Relaxed structures: CdSiP2

Biaxial strain was applied to CdSiP2 in the (001) plane. Positive strain is tensile. The atoms and the rest of the lattice relaxed, so that the only stress is the imposed one.

CdSiP2 (I-42d), -0.5% biaxial strain in the (001) plane, relaxed in r2SCAN (VASP):
{"group": "I-42d", "cell": {"a": 5.665, "c": 10.534}, "sites": [["Cd", "4a", 0, 0, 0], ["P", "8d", 0.2033, 0.75, 0.625], ["Si", "4b", 0, 0, 0.5]]}

CdSiP2 (I-42d), -0.5% biaxial strain in the (001) plane, relaxed in PBEsol (VASP):
{"group": "I-42d", "cell": {"a": 5.621, "c": 10.567}, "sites": [["Cd", "4a", 0, 0, 0], ["P", "8d", 0.207, 0.75, 0.625], ["Si", "4b", 0, 0, 0.5]]}

CdSiP2 (I-42d), -1% biaxial strain in the (001) plane, relaxed in r2SCAN (VASP):
{"group": "I-42d", "cell": {"a": 5.636, "c": 10.597}, "sites": [["Cd", "4a", 0, 0, 0], ["P", "8d", 0.2036, 0.75, 0.625], ["Si", "4b", 0, 0, 0.5]]}

CdSiP2 (I-42d), -1% biaxial strain in the (001) plane, relaxed in PBEsol (VASP):
{"group": "I-42d", "cell": {"a": 5.593, "c": 10.63}, "sites": [["Cd", "4a", 0, 0, 0], ["P", "8d", 0.2073, 0.75, 0.625], ["Si", "4b", 0, 0, 0.5]]}

CdSiP2 (I-42d), -1.5% biaxial strain in the (001) plane, relaxed in r2SCAN (VASP):
{"group": "I-42d", "cell": {"a": 5.608, "c": 10.659}, "sites": [["Cd", "4a", 0, 0, 0], ["P", "8d", 0.2039, 0.75, 0.625], ["Si", "4b", 0, 0, 0.5]]}

CdSiP2 (I-42d), -1.5% biaxial strain in the (001) plane, other dimensions held, relaxed in r2SCAN (VASP):
{"group": "I-42d", "cell": {"a": 5.608, "c": 10.472}, "sites": [["Cd", "4a", 0, 0, 0], ["P", "8d", 0.2041, 0.75, 0.625], ["Si", "4b", 0, 0, 0.5]]}

CdSiP2 (I-42d), -1.5% biaxial strain in the (001) plane, other dimensions held, relaxed in PBEsol (VASP):
{"group": "I-42d", "cell": {"a": 5.565, "c": 10.503}, "sites": [["Cd", "4a", 0, 0, 0], ["P", "8d", 0.2076, 0.75, 0.625], ["Si", "4b", 0, 0, 0.5]]}
